Relaxed structures: Ge8SSe5Te2

In Ge8SSe5Te2, every Ge atom was replaced by Sn or Pb. Each began in the structure of Ge8SSe5Te2, and the atoms and the lattice relaxed within its symmetry.

Sn8SSe5Te2 (Pm), held on the lattice of Ge8SSe5Te2, relaxed in rev-vdW-DF2 (VASP):
{"group": "Pm", "cell": {"a": 4.435, "b": 3.953, "c": 22.412, "beta": 90.25}, "sites": [["S", "1b", 0.4826, 0.5, 0.4257], ["Se", "1a", 0.5204, 0, 0.0736], ["Se", "1a", 0.9693, 0, 0.8216], ["Se", "1a", 0.9815, 0, 0.3188], ["Se", "1b", 0.0208, 0.5, 0.1834], ["Se", "1b", 0.0349, 0.5, 0.6758], ["Sn", "1a", 0.5801, 0, 0.1948], ["Sn", "1a", 0.6157, 0, 0.6971], ["Sn", "1a", 0.8862, 0, 0.4382], ["Sn", "1a", 0.9661, 0, 0.9464], ["Sn", "1b", 0.0477, 0.5, 0.551], ["Sn", "1b", 0.0759, 0.5, 0.063], ["Sn", "1b", 0.3913, 0.5, 0.8017], ["Sn", "1b", 0.4221, 0.5, 0.3104], ["Te", "1a", 0.5181, 0, 0.5675], ["Te", "1b", 0.4873, 0.5, 0.931]]}
